MgZn4Te5 (R-3m)

MgZn4Te5 was derived from MgZn4O5 (R-3m; itself made from ZnO by substitution) by replacing O by Te.

How was it computed?
r2SCAN: meta-GGA DFT (our DFT code), gave the structure
PBEsol: plane-wave DFT (our DFT code), relaxed for itself
SevenNet-0: machine-learned potential, relaxed for itself

Computing times, on virtual CPUs of a shared AMD EPYC server
Method | k-points | One run
r2SCAN (our DFT code) | 8×8×8 | 95 s on 1 CPU
r2SCAN (VASP) | 8×8×8 | not given
PBEsol (our DFT code) | 8×8×8 | 82 s on 1 CPU
mBEEF (VASP) | 8×8×8 | not given
TPSS (VASP) | 8×8×8 | not given
HSE06 (our DFT code) | 4×4×4 | 65 s on 2 CPUs
SevenNet-0 | n/a | under 1 s on 1 CPU
One run is the wall time to compute the 10-atom cell from scratch, at fixed geometry with those k-points, plus any analysis of its bands, orbitals and charges, which differs between methods.

A machine-learned potential finds that this structure, once disturbed, distorts and gains at least 127 meV per atom. The density of states is a broadened average over interpolated bands, and can be 20% or more from the value at the Fermi level itself.

Where are the atoms?
The crystal is trigonal (R-3m). Its primitive cell in POSCAR format:
MgZn4Te5
1.0
2.037 3.5282 0
-2.037 3.5282 0
0 -2.3521 16.7658
Te Mg Zn
5 1 4
Direct
0 0 0
0.6009 0.6009 0.8027
0.2021 0.2021 0.6062
0.7979 0.7979 0.3938
0.3991 0.3991 0.1973
0.5 0.5 0.5
0.6995 0.6995 0.0985
0.3005 0.3005 0.9015
0.9013 0.9013 0.7039
0.0987 0.0987 0.2961

What does the calculation predict?
Formation energy (eV/atom): r2SCAN gives −0.361, PBEsol gives −0.276, SevenNet-0 gives −0.332
Volume per atom (Å³): r2SCAN gives 24.10, PBEsol gives 23.29, SevenNet-0 gives 24.59
Density of states at E_F (states/eV per atom): r2SCAN gives 0.34, PBEsol gives 0.37
Highest phonon at Γ (cm⁻¹): PBEsol gives 219, SevenNet-0 gives 215

It has no band gap in r2SCAN, and the states at the Fermi level are mainly Te p.

What is known of its stability?
At 0 K, SevenNet-0 finds it unstable, with imaginary vibration at the zone centre (down to 30i cm⁻¹).